Computed properties of AgInSb (Fmmm)

The starting structure is that of AgIn2 (I4/mcm), with 1/2 of the In replaced by Sb in one ordered arrangement.

We optimised the atoms and lattice with plane-wave PBEsol in our DFT code, keeping the symmetry. For comparison we relaxed it with the machine-learned potential MACE-MPA-0.

Computing times, on virtual CPUs of a shared AMD EPYC server
Method | k-points | One run
PBEsol (our DFT code) | 9×9×9 | 67 s on 1 CPU
r2SCAN (our DFT code) | 9×9×9 | 46 s on 1 CPU
HSE06 (our DFT code) | 7×7×7 | 52 s on 6 CPUs
MACE-MPA-0 | n/a | under 1 s on 1 CPU
One run is the wall time to compute the 6-atom cell from scratch, at fixed geometry with those k-points, plus any analysis of its bands, orbitals and charges, which differs between methods.

The plasma energy is the unscreened one, from the bands' slopes on the Fermi surface, which was sampled on a fine grid of its own, and not on the k-mesh. It is not the plasmon's energy, which is shifted by transitions between bands. Among metals that have been measured, Drude fits to optical data mostly come within 10% of such values for simple and noble metals. They are up to about 40% lower for transition metals and their compounds, and lower still for strongly correlated ones. The mean over directions is a root mean square. The product ρλ of resistivity and mean free path follows from the Fermi surface alone, which was sampled on a fine grid of its own, and not on the k-mesh. It assumes one mean free path λ for all electrons, and gives neither ρ nor λ by itself. The smaller it is, the less resistivity a thin film's or wire's surfaces add. As a guide to real films it is rough: among metals that have been measured, fits to resistivity against thickness match it for some, and are larger for most, at times tenfold. The mean over directions is a harmonic one.

Property | Method and value
Formation energy (eV/atom) | PBEsol gives 0.045, MACE-MPA-0 gives 0.041
Volume per atom (Å³) | PBEsol gives 22.88, MACE-MPA-0 gives 24.44
Drude plasma energy (mean over directions), in eV | PBEsol gives 6.99
Resistivity times mean free path, ρλ (mean over directions), in 10⁻¹⁶ Ω m² | PBEsol gives 10.4

It has no band gap in PBEsol. It has none in HSE06 either. r2SCAN in our DFT code disagrees on the resistivity times mean free path, ρλ (mean over directions), giving 13.4 × 10⁻¹⁶ Ω m². VdW-DF2 in the program VASP has no result, as it relaxes the parent to another structure.

At 0 K, PBEsol finds an imaginary vibration in a supercell of 48 atoms, which may only come from too few k-points. In PBEsol it is unstable against its elements.

The crystal is orthorhombic (Fmmm). Its primitive cell in fractional coordinates:
a, b, c = 7.013, 5.783, 5.599 Å; α, β, γ = 76.05°, 53.16°, 50.79°
Ag 0.75 0.75 0.75
Ag 0.25 0.25 0.25
In 0.6569 0.3431 0.6569
In 0.3431 0.6569 0.3431
Sb 0.8517 0.8517 0.1483
Sb 0.1483 0.1483 0.8517